HfTiRhAg3 (P4mm)

HfTiRhAg3 was derived from Hf2RhAu3 (P4mm) by making a 1 + 1 superlattice of Hf and Ti (001) planes, then replacing Au by Ag.

How was it computed?
The geometry is from r2SCAN (VASP, 500 eV cutoff) under symmetry constraints. Values from PBEsol (GPAW) and the machine-learned potential SevenNet-l3i5 follow a separate relaxation.

Computing times, on virtual CPUs of a shared AMD EPYC server
Method | k-points | One run
r2SCAN (VASP) | 11×11×5 | not given
PBEsol (GPAW) | 11×11×5 | 98 s on 8 CPUs
SCAN (VASP) | 11×11×5 | not given
v2-sregTM (VASP) | 11×11×5 | not given
SevenNet-l3i5 | n/a | under 1 s on 1 CPU
PBEsol+DMFT (w2dynamics) | 12×12×6 | not given
One run is the wall time to compute the 6-atom cell from scratch, at fixed geometry with those k-points, plus any analysis of its bands, orbitals and charges, which differs between methods. DMFT's k-points and times are for primitive cells, which can have fewer atoms, and one run covers its bands and all the iterations of its loop.

r2SCAN tends to overstate a metal's moments. Optical values are for the mean permittivity over polarisations, from direct transitions, broadened by 0.1 eV or more, and lack excitons, local fields and phonons. They have a k-mesh of their own (18×18×8), which can leave them a few per cent off. Free electrons have Gaussian fillings of 0.2 eV here, and an assumed damping of 0.1 eV. In tests on known metals, the reflectance of orange or red light was typically 5 points off, but up to 30 in coloured ones such as copper and gold. Bulk HfTiRhAg3 was computed with parallel spins. At its relaxed geometry under PBEsol, one antiparallel start ends about 25 meV per magnetic atom higher, and no other order was tried. That test may not hold for r2SCAN, which finds much larger moments.

Where are the atoms?
data_HfTiRhAg3
_symmetry_space_group_name_H-M 'P4mm'
_symmetry_Int_Tables_number 99
_cell_length_a 3.408
_cell_length_b 3.408
_cell_length_c 8.813
_cell_angle_alpha 90
_cell_angle_beta 90
_cell_angle_gamma 90
loop_
_atom_site_label
_atom_site_fract_x
_atom_site_fract_y
_atom_site_fract_z
Rh1 0 0 0.3336
Ti1 0 0 0.0001
Hf1 0.5 0.5 0.4744
Ag1 0 0 0.6655
Ag2 0.5 0.5 0.1541
Ag3 0.5 0.5 0.8302

What does the calculation predict?
Method | Formation energy (eV/atom) | Spin moment per atom (μB) | Volume per atom (Å³) | Reflectance at 589 nm (%)
r2SCAN | −0.241 | 0.11 | 17.06 | 51.4
PBEsol | −0.255 | 0.08 | 16.67 | 51.9
SevenNet-l3i5 | −0.234 | n/a | 17.47 | n/a

It has no band gap in r2SCAN, and the states at the Fermi level are mainly Ti d and Rh d. r2SCAN-L in the program VASP has no result, as it failed a test of convergence. Dynamical mean-field theory (PBEsol+DMFT in w2dynamics; U = 4.5 eV and J = 0.67 eV on Rh d; U = 3.7 eV and J = 0.57 eV on Ti d) describes the paramagnet at 600 K. Such results depend on U and J. The paramagnet is a metal whose quasiparticles are damped, so its mass enhancement is rough. It has a mass enhancement of 1.5 and no large unscreened d moment.

What is known of its stability?
At 0 K, SevenNet-l3i5 finds it unstable, with imaginary vibration in a supercell of 24 atoms (down to 34i cm⁻¹).